Relaxed structures: RuSb2

In strained RuSb2, one Ru atom in 8 was replaced by Cu, Pd or Ir. All runs used one cell of 24 atoms, in which the atoms and the lattice normal to the strained plane relaxed.

Cu substituting for Ru in RuSb2 (Pnnm), under -2.4% of biaxial strain in the (001) plane, 1 in 8, relaxed in PBE (VASP):
{"group": "C2/m", "cell": {"a": 11.748, "b": 13.345, "c": 8.821, "beta": 131.75}, "sites": [["Cu", "2a", 0, 0, 0], ["Ru", "2b", 0, 0.5, 0], ["Ru", "4g", 0, 0.2595, 0], ["Ru", "4h", 0, 0.1251, 0.5], ["Ru", "4h", 0, 0.3754, 0.5], ["Sb", "4i", 0.0823, 0.5, 0.3552], ["Sb", "4i", 0.0919, 0, 0.3677], ["Sb", "8j", 0.0862, 0.2515, 0.3571], ["Sb", "8j", 0.2246, 0.1294, 0.1413], ["Sb", "8j", 0.2298, 0.3772, 0.1412]]}

Pd substituting for Ru in RuSb2 (Pnnm), under -2.4% of biaxial strain in the (001) plane, 1 in 8, relaxed in PBE (VASP):
{"group": "C2/m", "cell": {"a": 11.748, "b": 13.321, "c": 8.821, "beta": 131.75}, "sites": [["Pd", "2a", 0, 0, 0], ["Ru", "2b", 0, 0.5, 0], ["Ru", "4g", 0, 0.2609, 0], ["Ru", "4h", 0, 0.1243, 0.5], ["Ru", "4h", 0, 0.3762, 0.5], ["Sb", "4i", 0.082, 0.5, 0.3541], ["Sb", "4i", 0.0928, 0, 0.3686], ["Sb", "8j", 0.0864, 0.2516, 0.3571], ["Sb", "8j", 0.2253, 0.1297, 0.141], ["Sb", "8j", 0.2302, 0.3778, 0.141]]}

Ir substituting for Ru in RuSb2 (Pnnm), under -2.4% of biaxial strain in the (001) plane, 1 in 8, relaxed in PBE (VASP):
{"group": "C2/m", "cell": {"a": 11.748, "b": 13.199, "c": 8.821, "beta": 131.75}, "sites": [["Ir", "2a", 0, 0, 0], ["Ru", "2b", 0, 0.5, 0], ["Ru", "4g", 0, 0.2552, 0], ["Ru", "4h", 0, 0.1244, 0.5], ["Ru", "4h", 0, 0.3758, 0.5], ["Sb", "4i", 0.0852, 0.5, 0.3567], ["Sb", "4i", 0.0897, 0, 0.3627], ["Sb", "8j", 0.0871, 0.2507, 0.3582], ["Sb", "8j", 0.228, 0.1274, 0.1417], ["Sb", "8j", 0.2297, 0.3766, 0.1418]]}
